Relaxed structures from a DFT study of interstitial N in LiTaO3 (R3c)

They can include metastable forms and reference structures, such as a clean host or a free molecule. Learned potentials proposed many of the starting structures, and made any amorphous part.

A periodic cell (Li16NO48Ta16, atomic moments summing to 0.8 μB), relaxed in r2SCAN:
81
Lattice="5.1374 -8.8982 0 -5.1374 -8.8982 0 -5.1374 -2.9661 -9.201" pbc="T T T"
Li -2.57 -16.321 -9.174
Li -0.017 -11.856 -9.19
Li -2.569 -7.418 -9.189
Li -5.119 -11.914 -9.112
Ta -5.139 -14.842 -8.487
Ta -7.72 -10.392 -8.463
Ta -2.546 -10.38 -8.47
Ta -5.115 -5.923 -8.475
O -4.498 -13.293 -7.552
O -4.225 -19.466 -7.507
O -4.13 -16.157 -7.519
O -6.776 -15.03 -7.513
O -1.632 -15.038 -7.545
O -6.705 -11.69 -7.467
O -1.521 -11.706 -7.543
O -4.217 -10.568 -7.538
O -7.048 -8.852 -7.53
O -1.906 -8.849 -7.507
O -4.12 -7.247 -7.512
O -4.456 -4.4 -7.532
Li -2.573 -13.327 -6.947
Li -5.125 -8.895 -6.862
Li 0 -8.889 -6.85
Li -2.534 -4.445 -6.85
Ta -2.562 -16.301 -6.19
Ta -5.095 -11.864 -6.187
Ta 0.046 -11.857 -6.187
Ta -2.56 -7.406 -6.178
O -3.328 -12.023 -5.431
O -3.188 -14.746 -5.279
O -3.554 -17.62 -5.206
O -6.073 -13.202 -5.211
O -0.911 -13.234 -5.248
O -5.735 -10.345 -5.197
O -0.624 -10.349 -5.218
O -3.565 -8.724 -5.227
O -6.049 -7.61 -5.228
O -0.907 -7.628 -5.214
O -3.173 -5.874 -5.207
O -3.448 -3.171 -5.227
Li -7.676 -10.379 -4.57
Li -2.546 -10.32 -4.611
Li 0.009 -5.987 -4.626
Li -5.101 -5.938 -4.545
Ta -2.479 -13.246 -3.988
Ta -5.141 -8.869 -3.884
Ta 0.01 -8.899 -3.869
Ta -2.515 -4.432 -3.867
O -4.308 -12.622 -3.222
O -1.469 -14.616 -2.966
O -1.638 -17.98 -2.907
N -4.059 -13.893 -2.891
O 0.995 -13.522 -2.891
O -1.836 -11.779 -2.934
O 1.002 -10.238 -2.914
O -4.103 -10.121 -2.89
O -1.643 -9.088 -2.921
O 0.651 -7.429 -2.85
O -4.466 -7.338 -2.942
O -1.53 -5.769 -2.888
O -1.922 -2.882 -2.921
Li -2.551 -16.217 -2.328
Li 0.028 -11.875 -2.263
Li -2.594 -7.42 -2.28
Li -0.128 -2.627 -2.116
Ta 0 -14.816 -1.61
Ta -2.545 -10.373 -1.579
Ta 2.531 -10.358 -1.574
Ta -0.065 -6.032 -1.464
O -1.008 -16.129 -0.634
O -0.64 -13.286 -0.628
O -3.566 -11.704 -0.636
O 1.577 -11.707 -0.613
O -0.908 -10.577 -0.608
O -3.225 -8.876 -0.585
O 1.919 -8.852 -0.592
O -1.022 -7.408 -0.589
O -3.475 -6.156 -0.621
O 1.628 -6.144 -0.572
O -0.626 -4.427 -0.617
O -0.933 -1.686 -0.615

A periodic cell (Li16NO48Ta16, charge -1), relaxed in r2SCAN:
81
Lattice="5.1374 -8.8982 0 -5.1374 -8.8982 0 -5.1374 -2.9661 -9.201" pbc="T T T"
Li -7.67 -16.271 -9.19
Li -2.61 -16.288 -9.197
Li -0.021 -11.836 -9.168
Ta -5.151 -14.801 -8.48
Ta -7.689 -10.379 -8.502
Ta -2.584 -10.357 -8.493
Ta -5.141 -5.929 -8.497
O -6.933 -15.096 -7.674
N -4.159 -13.179 -7.709
O -4.104 -16.181 -7.58
O -4.189 -19.474 -7.52
O -1.644 -15.044 -7.532
O -6.693 -11.741 -7.541
O -1.54 -11.65 -7.533
O -4.21 -10.482 -7.502
O -7.037 -8.871 -7.523
O -1.904 -8.846 -7.518
O -4.193 -7.257 -7.502
O -4.506 -4.392 -7.519
Li -5.128 -17.78 -6.919
Li -2.358 -13.327 -6.88
Li -2.605 -4.485 -6.924
Li -5.151 -8.889 -6.834
O -4.989 -13.874 -6.687
Ta -5.097 -11.883 -6.263
Ta -2.576 -16.316 -6.213
Ta 0.012 -11.826 -6.178
Ta -2.562 -7.393 -6.231
O -5.746 -10.29 -5.269
O -3.174 -5.827 -5.263
O -3.577 -17.635 -5.243
O -3.145 -14.813 -5.182
O -1.003 -13.169 -5.244
O -3.484 -12.051 -5.202
O -0.67 -10.294 -5.24
O -3.547 -8.693 -5.215
O -6.059 -7.606 -5.241
O -0.911 -7.555 -5.249
O -3.535 -3.118 -5.172
O -6.184 -12.922 -4.967
Li -5.112 -14.723 -4.707
Li -7.666 -10.375 -4.584
Li -2.589 -10.347 -4.614
Li -5.124 -5.924 -4.579
Ta -2.57 -13.327 -3.893
Ta -5.157 -8.901 -3.925
Ta -0.012 -8.859 -3.904
Ta -2.565 -4.435 -3.87
O -1.655 -17.998 -2.933
O -1.582 -14.652 -2.909
O -4.22 -13.536 -2.933
O 0.873 -13.536 -2.926
O -1.901 -11.807 -2.919
O -4.143 -10.218 -2.943
O 0.972 -10.161 -2.915
O -1.659 -9.076 -2.936
O -4.502 -7.356 -2.942
O 0.645 -7.341 -2.93
O -1.6 -5.77 -2.883
O -1.996 -2.9 -2.828
Li 0.022 -11.857 -2.268
Li -2.598 -7.405 -2.288
Li 2.578 -7.408 -2.276
Li -0.04 -2.956 -2.34
Ta 0 -14.815 -1.604
Ta -2.588 -10.375 -1.613
Ta 2.543 -10.367 -1.571
Ta -0.002 -5.916 -1.597
O 1.518 -11.703 -0.674
O -1.013 -16.138 -0.634
O -0.622 -13.296 -0.616
O -3.6 -11.69 -0.646
O -0.962 -10.582 -0.615
O -3.219 -8.843 -0.632
O 1.889 -8.799 -0.631
O -0.982 -7.256 -0.622
O -3.486 -6.148 -0.623
O 1.643 -6.088 -0.623
O -0.661 -4.384 -0.639
O -0.958 -1.65 -0.585
Li -0.013 -8.904 -0.038

A periodic cell (Li16NO48Ta16, charge -2, atomic moments summing to 0.8 μB), relaxed in r2SCAN:
81
Lattice="5.1374 -8.8982 0 -5.1374 -8.8982 0 -5.1374 -2.9661 -9.201" pbc="T T T"
Li -7.65 -7.399 -9.197
Ta -5.148 -5.904 -8.555
Ta -5.128 -14.861 -8.498
Ta -7.693 -10.394 -8.507
Ta -2.549 -10.413 -8.461
O -4.147 -19.471 -7.461
O -4.149 -16.159 -7.476
O -6.764 -15.014 -7.489
O -1.645 -15.045 -7.539
O -4.486 -13.31 -7.517
O -6.681 -11.696 -7.496
O -4.19 -10.558 -7.47
O -7.044 -8.855 -7.503
O -1.87 -8.823 -7.528
O -4.118 -7.258 -7.54
O -4.504 -4.4 -7.53
O -1.514 -11.632 -7.331
Li -2.547 -13.331 -6.953
Li -5.122 -8.873 -6.913
Li -2.583 -4.434 -6.88
Li -0.009 -8.918 -6.733
Ta -2.545 -16.306 -6.2
Ta -5.109 -11.894 -6.194
Ta -2.548 -7.433 -6.225
Ta 0.022 -11.861 -6.149
O -3.163 -14.744 -5.251
O -3.373 -3.23 -5.297
O -3.542 -17.596 -5.184
O -6.074 -13.212 -5.198
O -3.464 -12.056 -5.211
O -5.78 -10.347 -5.208
O -0.579 -10.304 -5.218
O -3.568 -8.724 -5.175
O -0.977 -7.677 -5.175
O -6.048 -7.615 -5.209
O -3.17 -5.932 -5.165
O -0.925 -13.185 -5.142
Li -7.716 -10.383 -4.761
Li -2.482 -10.351 -4.58
Li 0.015 -6.028 -4.639
Li -5.094 -5.942 -4.549
Ta -2.572 -13.35 -3.862
Ta -5.165 -8.938 -3.889
Ta -2.547 -4.403 -3.874
Ta 0.125 -8.991 -3.751
N 1.071 -10.704 -3.248
Li -2.539 -7.432 -3.247
O 0.637 -7.148 -3.132
O -1.665 -9.146 -2.959
O -1.658 -17.959 -2.888
O -1.56 -14.665 -2.883
O 0.957 -13.6 -2.916
O -4.179 -13.492 -2.866
O -1.928 -11.815 -2.91
O -4.157 -10.212 -2.888
O -4.49 -7.38 -2.931
O -1.59 -5.774 -2.903
O -1.809 -2.966 -2.883
Li -0.061 -12.025 -2.28
Li 2.497 -7.361 -2.318
Li 0.007 -2.946 -2.193
O 0.813 -9.173 -1.888
Ta 2.42 -10.377 -1.697
Ta 0.052 -14.882 -1.566
Ta -2.56 -10.356 -1.585
Ta -0.016 -5.998 -1.637
O 1.67 -6.283 -0.665
O -0.888 -1.792 -0.669
O -0.916 -16.153 -0.554
O -0.635 -13.313 -0.633
O -3.536 -11.724 -0.627
O 1.554 -11.738 -0.599
O -0.974 -10.613 -0.559
O -3.233 -8.879 -0.561
O -0.96 -7.277 -0.587
O -3.474 -6.095 -0.555
O -0.594 -4.473 -0.607
O 2.311 -9.043 -0.219
Li 0.066 -8.947 -0.086
Li 5.078 -8.989 -0.016
Li 2.54 -4.501 -0.011

A periodic cell (Li16NO48Ta16, charge -3), relaxed in r2SCAN:
81
Lattice="5.1374 -8.8982 0 -5.1374 -8.8982 0 -5.1374 -2.9661 -9.201" pbc="T T T"
Li -2.602 -7.369 -9.175
Li -7.62 -7.427 -9.007
Ta -7.655 -10.452 -8.593
Ta -5.13 -14.811 -8.509
Ta -2.583 -10.421 -8.494
Ta -5.153 -5.888 -8.447
O -4.312 -19.674 -7.928
Li -5.049 -17.812 -7.633
O -4.138 -16.131 -7.484
O -6.753 -15.029 -7.475
O -4.484 -13.292 -7.507
O -6.758 -11.749 -7.491
O -4.242 -10.582 -7.509
O -7.121 -8.931 -7.496
O -1.891 -8.859 -7.503
O -4.095 -7.232 -7.468
O -1.583 -15.149 -7.435
O -1.581 -11.606 -7.392
O -4.554 -4.435 -7.369
Li -2.503 -13.454 -6.866
Li -5.2 -8.829 -6.889
Li -2.632 -4.484 -6.832
Ta -5.156 -11.88 -6.167
Ta 0.139 -11.428 -6.207
Ta -2.513 -7.461 -6.193
Ta -2.779 -16.632 -6.061
N 0.997 -9.482 -5.842
Li -5.194 -5.885 -5.533
O -3.207 -14.755 -5.325
O -6.033 -7.735 -5.294
O -6.165 -13.2 -5.195
O -3.547 -12.08 -5.181
O -5.81 -10.37 -5.192
O -3.529 -8.755 -5.203
O -3.21 -5.906 -5.214
O -3.518 -3.198 -5.161
O -0.972 -13.104 -5.149
O -0.926 -7.548 -5.117
O -0.899 -10.566 -4.84
Li 2.53 -10.432 -4.572
Li -5.098 -14.776 -4.54
Li -2.718 -10.423 -4.501
O -3.159 -17.007 -4.236
Ta 0.118 -8.933 -4.059
Ta -2.487 -13.459 -4.024
Ta -5.124 -8.858 -3.888
Ta -2.609 -4.511 -3.866
Li -0.114 -11.85 -3.33
O -4.236 -13.622 -2.956
O -4.095 -10.249 -2.973
O -1.599 -14.734 -2.89
O 0.894 -13.495 -2.875
O 1.078 -10.264 -2.919
O -1.588 -9.189 -2.894
O -4.449 -7.39 -2.871
O -1.899 -2.963 -2.886
O -1.485 -18.069 -2.764
O -1.982 -11.965 -2.835
O -1.642 -5.767 -2.847
O 0.404 -7.422 -2.707
Li -2.644 -16.407 -2.481
Li -5.06 -11.887 -2.256
Li -2.468 -7.532 -2.337
Ta -2.478 -10.428 -1.681
Ta -0.014 -14.813 -1.619
Ta 2.559 -10.461 -1.593
Ta 0.057 -5.901 -1.609
O -3.147 -8.85 -0.747
O -1.006 -16.13 -0.594
O -3.579 -11.665 -0.588
O -0.903 -10.583 -0.558
O 1.943 -8.877 -0.59
O -3.526 -6.1 -0.59
O -0.644 -4.391 -0.59
O -0.65 -13.368 -0.509
O 1.637 -11.731 -0.513
O -0.988 -7.229 -0.536
O 1.646 -6.1 -0.55
O -0.936 -1.674 -0.54
Li -5.064 -8.888 -0.159
Li 0.032 -8.891 -0.051

A periodic cell (Li16NO48Ta16, charge -3), relaxed in r2SCAN:
81
Lattice="5.1374 -8.8982 0 -5.1374 -8.8982 0 -5.1374 -2.9661 -9.201" pbc="T T T"
Li -5.179 -11.795 -9.164
Li -0.014 -11.811 -8.959
Ta -5.132 -14.838 -8.482
Ta -2.579 -10.391 -8.481
Ta -5.162 -5.968 -8.499
Ta -7.703 -10.409 -8.389
O -1.666 -15.138 -7.558
O -6.575 -11.764 -7.607
O -4.195 -16.179 -7.467
O -6.784 -14.999 -7.491
O -4.442 -13.342 -7.467
O -1.535 -11.634 -7.529
O -4.197 -10.577 -7.482
O -1.914 -8.82 -7.531
O -4.15 -7.284 -7.513
O -4.189 -19.575 -7.445
O -7.025 -8.946 -7.392
O -4.528 -4.491 -7.444
Li -2.494 -13.325 -7.181
Li -7.662 -13.278 -6.905
Li -0.006 -9.04 -6.896
Li -5.134 -8.937 -6.83
Ta -2.62 -16.305 -6.188
Ta -2.545 -7.421 -6.203
Ta -5.133 -11.907 -6.136
Ta 0.058 -11.998 -5.972
O -1.424 -13.356 -5.657
O -3.117 -3.032 -5.542
O -3.58 -17.683 -5.207
O -6.127 -13.176 -5.188
O -5.742 -10.308 -5.2
O -0.664 -10.343 -5.21
O -3.562 -8.716 -5.197
O -6.075 -7.607 -5.194
O -0.933 -7.627 -5.198
O -3.197 -5.91 -5.208
O -3.288 -14.905 -5.123
O -3.545 -12.012 -5.104
Li -5.183 -5.879 -4.831
Li -7.625 -10.348 -4.666
Li -2.587 -10.363 -4.531
Li -0.058 -5.857 -4.506
N 0.323 -12.805 -4.187
Ta -2.393 -13.333 -3.963
Ta -2.871 -4.318 -3.984
Ta -5.142 -8.859 -3.875
Ta -0.005 -8.923 -3.892
O -4.094 -13.601 -2.954
O -1.5 -5.725 -2.973
O -1.981 -2.837 -2.955
O -1.646 -17.945 -2.892
O -1.482 -14.681 -2.908
O -1.973 -11.791 -2.901
O -4.166 -10.197 -2.885
O 0.967 -10.194 -2.856
O -1.667 -9.105 -2.906
O -4.44 -7.365 -2.879
O 0.658 -7.42 -2.904
Li -5.136 -11.95 -2.524
Li 0.003 -11.934 -2.402
O 1.382 -13.67 -2.268
Li -2.486 -7.346 -2.306
Li 2.556 -7.342 -2.218
Ta -0.03 -5.91 -1.697
Ta -2.587 -10.373 -1.551
Ta 2.584 -10.372 -1.597
Ta 0.025 -14.852 -1.541
O -1.062 -7.203 -0.657
O -0.642 -4.364 -0.698
O -1.018 -16.185 -0.606
O -0.674 -13.299 -0.583
O -3.561 -11.72 -0.586
O 1.584 -11.651 -0.555
O -0.931 -10.584 -0.59
O -3.232 -8.904 -0.552
O 1.9 -8.853 -0.598
O 1.628 -6.149 -0.631
Li -2.641 -4.535 -0.649
O -0.948 -1.656 -0.556
O -3.61 -6.251 -0.354
Li 2.543 -4.5 -0.032

A periodic cell (Li38NO114Ta38, charge -3), relaxed in r2SCAN:
191
Lattice="7.706 10.3812 4.6005 12.8434 -1.483 -4.6005 -5.1374 11.8642 -4.6005" pbc="T T T"
O 8.376 8.97 -7.49
O 8.643 11.68 -7.5
O 6.176 10.629 -7.387
Li 5.14 8.947 -6.982
Li 10.28 8.925 -6.861
Li 7.682 13.347 -6.886
Ta 10.246 5.949 -6.215
Ta 2.548 10.4 -6.212
Ta 7.717 10.386 -6.166
Ta 10.247 14.812 -6.202
O 12.193 3.043 -5.26
O 4.219 10.181 -5.253
O 11.895 0.235 -5.169
O 9.291 4.626 -5.206
O 6.783 5.722 -5.233
O 11.933 5.742 -5.235
O 4.486 7.451 -5.225
O 9.621 7.479 -5.217
O 1.572 9.053 -5.241
O 6.728 9.058 -5.201
O 11.846 9.068 -5.201
O -0.903 10.193 -5.241
O 9.386 10.203 -5.202
O 1.911 11.913 -5.222
O 7.067 11.917 -5.178
O 12.196 11.861 -5.179
O 4.135 13.506 -5.217
O 9.261 13.49 -5.223
O 6.78 14.638 -5.207
O 11.902 14.613 -5.235
O 9.618 16.326 -5.212
O 11.804 17.928 -5.22
Li 10.276 2.934 -4.585
Li 2.563 7.379 -4.637
Li 7.684 7.4 -4.554
Li 12.909 7.457 -4.585
Li -0.01 11.894 -4.583
Li 5.134 11.869 -4.591
Li 10.285 11.861 -4.556
Li 7.696 16.337 -4.586
Li 12.842 16.335 -4.622
Ta 10.267 -0.019 -3.879
Ta 7.691 4.401 -3.92
Ta 12.818 4.468 -3.898
Ta -0.018 8.922 -3.923
Ta 5.113 8.914 -3.925
Ta 10.248 8.889 -3.891
Ta -2.579 13.338 -3.89
Ta 7.715 13.337 -3.875
Ta 2.563 13.366 -3.893
Ta 12.844 13.363 -3.916
Ta 10.281 17.791 -3.891
Ta 15.367 17.881 -3.924
Li 12.956 10.293 -3.188
O 3.178 5.989 -3.063
O 16.045 10.517 -3.052
O 0.974 7.547 -2.976
O 13.79 8.545 -3.019
O 3.475 8.724 -2.954
O -1.57 12.01 -2.955
O 6.146 16.465 -2.951
O 8.62 -0.171 -2.895
O 5.78 1.535 -2.922
O 10.941 1.589 -2.915
O 3.565 3.14 -2.911
O 8.699 3.123 -2.921
O 13.83 3.116 -2.935
O 6.047 4.244 -2.936
O 11.182 4.264 -2.928
O 13.499 5.931 -2.905
O 8.304 5.977 -2.915
O 6.133 7.612 -2.931
O 11.246 7.565 -2.922
O -1.622 8.732 -2.91
O 8.619 8.715 -2.915
O 0.662 10.419 -2.938
O 5.755 10.426 -2.912
O 10.947 10.425 -2.932
O 3.557 12.037 -2.919
O 8.705 12.019 -2.915
O 13.829 12.035 -2.941
O 11.191 13.138 -2.941
O 0.911 13.155 -2.925
O 6.047 13.161 -2.917
O 16.338 13.191 -2.899
O -1.926 14.859 -2.92
O 3.188 14.884 -2.935
O 8.353 14.875 -2.926
O 13.491 14.884 -2.94
O 11.27 16.456 -2.912
O 16.452 16.511 -2.914
O 0.976 16.602 -2.893
O 3.524 17.59 -2.901
O 8.622 17.578 -2.917
O 13.761 17.61 -2.897
O 10.911 19.325 -2.933
Li -0.005 14.928 -2.377
Li 7.67 1.506 -2.268
Li -0.051 5.909 -2.276
Li 5.094 5.939 -2.336
Li 10.26 5.928 -2.263
Li 15.412 5.851 -2.27
Li 7.698 10.384 -2.252
Li 10.266 14.817 -2.286
Li 15.413 14.856 -2.298
Li 7.711 19.273 -2.328
Li 5.088 14.885 -2.246
Li 2.555 10.382 -2.134
O 16.105 8.372 -1.891
Ta 2.497 7.368 -1.687
Ta 17.858 7.381 -1.75
Ta 15.424 11.785 -1.669
Ta 2.442 16.352 -1.652
Ta -0.002 2.985 -1.604
Ta 10.288 2.954 -1.59
Ta 7.691 7.394 -1.586
Ta 12.821 7.452 -1.599
Ta 10.318 11.835 -1.591
Ta 0.043 11.851 -1.588
Ta 5.129 11.903 -1.596
Ta 7.697 16.316 -1.598
Ta 12.841 16.309 -1.598
Ta 5.153 20.78 -1.615
Ta 5.104 3.047 -1.534
O 4.264 7.081 -0.984
O 11.801 6.082 -0.665
O 17.067 11.601 -0.66
O 9.622 13.387 -0.661
O 1.536 14.965 -0.655
O 9.351 16.093 -0.671
O 1.914 0.054 -0.644
O 4.137 1.656 -0.623
O 1.661 2.773 -0.646
O 6.783 2.774 -0.623
O 4.515 4.524 -0.574
O 9.598 4.5 -0.633
O 1.579 6.068 -0.643
O 9.338 7.225 -0.624
O 1.983 8.888 -0.644
Li 5.065 8.907 -0.61
O 12.183 8.937 -0.611
O 7.045 8.979 -0.646
O 14.444 10.537 -0.605
O 4.127 10.577 -0.618
O 9.278 10.552 -0.627
O 1.592 11.577 -0.581
O 6.775 11.67 -0.628
O 11.913 11.71 -0.568
O 4.48 13.403 -0.624
O 14.8 13.38 -0.637
O 6.701 14.993 -0.637
O 11.858 14.965 -0.644
O 4.201 16.082 -0.648
O 7.039 17.854 -0.64
O 4.156 19.456 -0.639
O 1.672 20.525 -0.589
O 6.656 6.197 -0.546
O 14.373 7.138 -0.54
O 1.961 17.797 -0.513
O 17.682 8.855 -0.351
Li 15.492 8.844 -0.161
Li 2.613 4.449 0.05
Li 10.272 8.909 0.035
Li 20.482 8.891 -0.023
Li 2.566 13.217 0.013
Li 7.68 13.355 0.04
Li 5.07 17.786 -0.004
Li 7.573 4.518 0.062
Li 12.878 13.342 0.059
Ta 10.273 5.918 0.686
Ta 4.984 6.377 0.739
Ta 7.672 10.386 0.721
Ta 12.875 10.415 0.687
Ta 10.261 14.792 0.668
Ta 5.09 14.889 0.681
Ta 2.81 10.061 0.871
N 4.027 8.335 1.116
O 8.356 11.929 1.65
O 8.628 14.646 1.645
O 3.467 5.681 1.676
O 10.915 7.462 1.661
O 8.725 9.08 1.659
O 13.832 9.063 1.689
O 11.211 10.18 1.668
O 6.143 13.545 1.66
O 5.792 16.393 1.66
O 6.084 10.255 1.755
O 6.089 7.36 1.933
Li 5.12 11.946 2.313
Li 10.285 11.871 2.324
Li 7.865 7.434 2.4

A periodic cell (Li38NO114Ta38, charge -1), relaxed in r2SCAN:
191
Lattice="7.706 10.3812 4.6005 12.8434 -1.483 -4.6005 -5.1374 11.8642 -4.6005" pbc="T T T"
Li 7.716 10.377 -9.164
O 8.365 8.988 -7.59
O 6.124 10.553 -7.464
O 8.644 11.688 -7.505
Li 5.121 8.869 -6.958
Li 10.265 8.911 -6.889
Li 7.71 13.373 -6.87
Ta 10.284 5.911 -6.191
Ta 2.553 10.379 -6.186
Ta 7.721 10.392 -6.174
Ta 10.29 14.844 -6.18
O 6.84 8.616 -5.489
O 9.423 10.159 -5.284
O 7.117 12.12 -5.349
O 12.202 3.013 -5.218
O 9.266 4.608 -5.219
O 6.77 5.693 -5.228
O 11.928 5.722 -5.225
O 4.436 7.423 -5.208
O 9.662 7.451 -5.225
O 11.877 9.045 -5.226
O 1.555 9.059 -5.227
O 4.202 10.137 -5.245
O -0.927 10.183 -5.223
O 1.935 11.916 -5.22
O 12.196 11.918 -5.231
O 4.15 13.51 -5.215
O 9.324 13.552 -5.182
O 11.942 14.642 -5.228
O 6.782 14.704 -5.202
O 9.631 16.382 -5.235
O 11.842 17.964 -5.215
Li 5.211 11.832 -4.741
Li 10.278 2.97 -4.558
Li 12.85 7.408 -4.556
Li 0.002 11.872 -4.566
Li 10.28 11.86 -4.582
Li 7.714 16.341 -4.551
Li 12.85 16.323 -4.564
Li 7.816 7.251 -4.534
Li 2.543 7.415 -4.548
N 6.824 9.764 -4.53
Ta 10.273 0.01 -3.868
Ta 7.695 4.424 -3.874
Ta 12.858 4.456 -3.884
Ta -0.01 8.902 -3.883
Ta 5.153 8.86 -3.926
Ta 10.294 8.896 -3.907
Ta 12.832 13.345 -3.883
Ta -2.567 13.358 -3.871
Ta 2.579 13.353 -3.869
Ta 7.694 13.35 -3.908
Ta 10.264 17.796 -3.885
Ta 15.413 17.81 -3.877
O 8.624 -0.199 -2.916
O 5.774 1.535 -2.923
O 10.913 1.547 -2.923
O 3.565 3.123 -2.924
O 8.702 3.119 -2.913
O 13.854 3.13 -2.92
O 6.045 4.247 -2.92
O 11.195 4.248 -2.929
O 3.202 5.971 -2.915
O 8.346 5.969 -2.934
O 13.49 5.985 -2.917
O 6.142 7.543 -2.917
O 0.995 7.583 -2.919
O 11.292 7.569 -2.931
O 8.685 8.643 -2.907
O -1.656 8.698 -2.93
O 3.471 8.699 -2.904
O 13.738 8.71 -2.9
O 0.651 10.436 -2.929
O 10.914 10.435 -2.935
O 16.037 10.44 -2.882
O -1.561 12.031 -2.928
O 8.686 12.013 -2.943
O 13.839 12.03 -2.915
O 3.525 12.066 -2.857
O 6.063 13.121 -2.911
O 11.186 13.141 -2.928
O 0.916 13.155 -2.929
O 16.322 13.158 -2.894
O -1.911 14.894 -2.924
O 3.214 14.901 -2.93
O 8.342 14.899 -2.925
O 13.479 14.873 -2.922
O 0.997 16.48 -2.919
O 6.125 16.48 -2.911
O 11.264 16.469 -2.924
O 16.404 16.486 -2.908
O 3.482 17.602 -2.92
O 8.619 17.599 -2.923
O 13.747 17.57 -2.948
O 10.909 19.336 -2.937
O 5.548 10.367 -2.664
Li 7.607 10.295 -2.548
Li 7.7 1.484 -2.252
Li 0.005 5.931 -2.266
Li 5.127 5.929 -2.26
Li 10.272 5.939 -2.271
Li 15.406 5.939 -2.258
Li 2.588 10.381 -2.263
Li 12.827 10.392 -2.258
Li 0.005 14.836 -2.264
Li 5.131 14.824 -2.255
Li 10.259 14.825 -2.271
Li 15.398 14.838 -2.256
Li 7.694 19.28 -2.264
Ta -0.001 2.963 -1.575
Ta 5.136 2.971 -1.573
Ta 10.284 2.986 -1.57
Ta 2.583 7.449 -1.592
Ta 7.697 7.413 -1.584
Ta 12.834 7.425 -1.579
Ta 17.977 7.42 -1.585
Ta 0.01 11.866 -1.585
Ta 5.141 11.866 -1.556
Ta 10.246 11.855 -1.591
Ta 15.407 11.864 -1.57
Ta 2.568 16.323 -1.574
Ta 7.699 16.304 -1.584
Ta 12.832 16.301 -1.582
Ta 5.125 20.771 -1.581
O 1.927 0.062 -0.622
O 4.135 1.648 -0.622
O 1.649 2.77 -0.618
O 6.783 2.769 -0.628
O 4.489 4.506 -0.623
O 9.611 4.509 -0.626
O 1.566 6.109 -0.622
O 6.708 6.084 -0.613
O 11.832 6.096 -0.618
O 4.223 7.221 -0.623
O 9.349 7.204 -0.619
O 14.483 7.215 -0.619
O 7.063 8.945 -0.626
O 12.183 8.949 -0.613
O 1.921 8.958 -0.602
O 17.344 8.952 -0.608
O 9.278 10.541 -0.605
O 14.399 10.545 -0.61
O 19.55 10.539 -0.6
O 1.635 11.674 -0.6
O 6.777 11.704 -0.565
O 11.905 11.655 -0.631
O 17.056 11.662 -0.607
O 4.455 13.45 -0.601
O 9.617 13.391 -0.631
O 14.748 13.39 -0.607
O 1.567 14.995 -0.618
O 6.697 14.996 -0.611
O 11.829 14.973 -0.63
O 4.211 16.134 -0.609
O 9.346 16.105 -0.617
O 1.923 17.856 -0.628
O 7.063 17.852 -0.625
O 4.131 19.437 -0.626
O 1.64 20.561 -0.622
O 4.106 10.613 -0.501
Li 7.699 4.449 0.044
Li 2.567 4.465 0.032
Li 5.124 8.935 -0.025
Li 10.266 8.895 0.039
Li 15.409 8.9 0.036
Li 12.824 13.34 0.035
Li 2.561 13.357 0.047
Li 5.143 17.802 0.034
Li 7.705 13.364 0.053
Ta 5.14 5.942 0.721
Ta 10.266 5.94 0.721
Ta 2.559 10.389 0.743
Ta 7.698 10.393 0.703
Ta 12.828 10.389 0.719
Ta 5.114 14.816 0.718
Ta 10.27 14.829 0.72
O 3.491 5.749 1.674
O 5.782 7.471 1.68
O 10.913 7.472 1.677
O 3.55 9.061 1.707
O 8.702 9.067 1.683
O 13.833 9.061 1.678
O 6.056 10.176 1.681
O 11.186 10.184 1.683
O 8.348 11.909 1.693
O 6.127 13.516 1.701
O 8.62 14.618 1.678
O 5.782 16.37 1.672
Li 7.701 7.424 2.336
Li 5.13 11.863 2.342
Li 10.269 11.868 2.341
